Relaxed structures: Ga3AlN2P2

In Ga3AlN2P2, every P atom was replaced by As or Sb. Each began in the structure of Ga3AlN2P2, and the atoms and the lattice relaxed within its symmetry.

Ga3AlN2P2 (R3m), relaxed in r2SCAN+rVV10:
{"group": "R3m", "cell": {"a": 3.509, "c": 34.787}, "sites": [["Al", "3a", 0, 0, 0.5073], ["Ga", "3a", 0, 0, 0.0063], ["Ga", "3a", 0, 0, 0.2445], ["Ga", "3a", 0, 0, 0.745], ["N", "3a", 0, 0, 0.0621], ["N", "3a", 0, 0, 0.5614], ["P", "3a", 0, 0, 0.3115], ["P", "3a", 0, 0, 0.8119]]}

Ga3AlN2As2 (R3m), relaxed in r2SCAN+rVV10:
{"group": "R3m", "cell": {"a": 3.577, "c": 35.719}, "sites": [["Al", "3a", 0, 0, 0.5088], ["As", "3a", 0, 0, 0.3111], ["As", "3a", 0, 0, 0.8116], ["Ga", "3a", 0, 0, 0.0079], ["Ga", "3a", 0, 0, 0.2432], ["Ga", "3a", 0, 0, 0.7439], ["N", "3a", 0, 0, 0.0621], ["N", "3a", 0, 0, 0.5613]]}

Ga3AlN2As2 (R3m), relaxed in HSE06:
{"group": "R3m", "cell": {"a": 3.59, "c": 35.781}, "sites": [["Al", "3a", 0, 0, 0.4914], ["As", "3a", 0, 0, 0.1881], ["As", "3a", 0, 0, 0.6889], ["Ga", "3a", 0, 0, 0.2558], ["Ga", "3a", 0, 0, 0.757], ["Ga", "3a", 0, 0, 0.9921], ["N", "3a", 0, 0, 0.4389], ["N", "3a", 0, 0, 0.9379]]}

Ga3AlN2Sb2 (R3m), unstable to distortion according to a learned potential, relaxed in PBEsol:
{"group": "R3m", "cell": {"a": 3.587, "c": 39.899}, "sites": [["Al", "3a", 0, 0, 0.5155], ["Ga", "3a", 0, 0, 0.0135], ["Ga", "3a", 0, 0, 0.2395], ["Ga", "3a", 0, 0, 0.7403], ["N", "3a", 0, 0, 0.062], ["N", "3a", 0, 0, 0.5624], ["Sb", "3a", 0, 0, 0.308], ["Sb", "3a", 0, 0, 0.8087]]}

Ga3AlN2Sb2 (R3m), unstable to distortion according to a learned potential, relaxed in r2SCAN+rVV10:
{"group": "R3m", "cell": {"a": 3.679, "c": 38.764}, "sites": [["Al", "3a", 0, 0, 0.5139], ["Ga", "3a", 0, 0, 0.0123], ["Ga", "3a", 0, 0, 0.2402], ["Ga", "3a", 0, 0, 0.7405], ["N", "3a", 0, 0, 0.0619], ["N", "3a", 0, 0, 0.5618], ["Sb", "3a", 0, 0, 0.3096], ["Sb", "3a", 0, 0, 0.8098]]}

Ga3AlN2Sb2 (R3m), unstable to distortion according to a learned potential, relaxed in HISS:
{"group": "R3m", "cell": {"a": 3.693, "c": 38.212}, "sites": [["Al", "3a", 0, 0, 0.4868], ["Ga", "3a", 0, 0, 0.259], ["Ga", "3a", 0, 0, 0.7591], ["Ga", "3a", 0, 0, 0.9885], ["N", "3a", 0, 0, 0.4385], ["N", "3a", 0, 0, 0.9385], ["Sb", "3a", 0, 0, 0.1897], ["Sb", "3a", 0, 0, 0.6898]]}

Ga3AlN2Sb2 (R3m), unstable to distortion according to a learned potential, relaxed in HSE06:
{"group": "R3m", "cell": {"a": 3.658, "c": 39.286}, "sites": [["Al", "3a", 0, 0, 0.4856], ["Ga", "3a", 0, 0, 0.2594], ["Ga", "3a", 0, 0, 0.7605], ["Ga", "3a", 0, 0, 0.9871], ["N", "3a", 0, 0, 0.4383], ["N", "3a", 0, 0, 0.9381], ["Sb", "3a", 0, 0, 0.1902], ["Sb", "3a", 0, 0, 0.6909]]}

Ga3AlN2As2 (R3m), held on the lattice of Ga3AlN2P2, relaxed in r2SCAN:
{"group": "R3m", "cell": {"a": 3.519, "c": 34.841}, "sites": [["Al", "3a", 0, 0, 0.4913], ["As", "3a", 0, 0, 0.1886], ["As", "3a", 0, 0, 0.6892], ["Ga", "3a", 0, 0, 0.2562], ["Ga", "3a", 0, 0, 0.7571], ["Ga", "3a", 0, 0, 0.9921], ["N", "3a", 0, 0, 0.4382], ["N", "3a", 0, 0, 0.9373]]}

Ga3AlN2As2 (R3m), held on the lattice of Ga3AlN2P2, relaxed in PBEsol:
{"group": "R3m", "cell": {"a": 3.507, "c": 34.912}, "sites": [["Al", "3a", 0, 0, 0.4908], ["As", "3a", 0, 0, 0.189], ["As", "3a", 0, 0, 0.6895], ["Ga", "3a", 0, 0, 0.2567], ["Ga", "3a", 0, 0, 0.7573], ["Ga", "3a", 0, 0, 0.9919], ["N", "3a", 0, 0, 0.4377], ["N", "3a", 0, 0, 0.9371]]}

Ga3AlN2As2 (R3m), held on the lattice of Ga3AlN2P2, relaxed in r2SCAN+rVV10:
{"group": "R3m", "cell": {"a": 3.509, "c": 34.789}, "sites": [["Al", "3a", 0, 0, 0.5088], ["As", "3a", 0, 0, 0.3107], ["As", "3a", 0, 0, 0.8113], ["Ga", "3a", 0, 0, 0.0079], ["Ga", "3a", 0, 0, 0.2429], ["Ga", "3a", 0, 0, 0.7437], ["N", "3a", 0, 0, 0.0627], ["N", "3a", 0, 0, 0.5619]]}

Ga3AlN2As2 (R3m), held on the lattice of Ga3AlN2P2, relaxed in HSE06:
{"group": "R3m", "cell": {"a": 3.517, "c": 34.862}, "sites": [["Al", "3a", 0, 0, 0.5087], ["As", "3a", 0, 0, 0.3107], ["As", "3a", 0, 0, 0.8116], ["Ga", "3a", 0, 0, 0.0079], ["Ga", "3a", 0, 0, 0.2427], ["Ga", "3a", 0, 0, 0.7439], ["N", "3a", 0, 0, 0.0627], ["N", "3a", 0, 0, 0.5618]]}
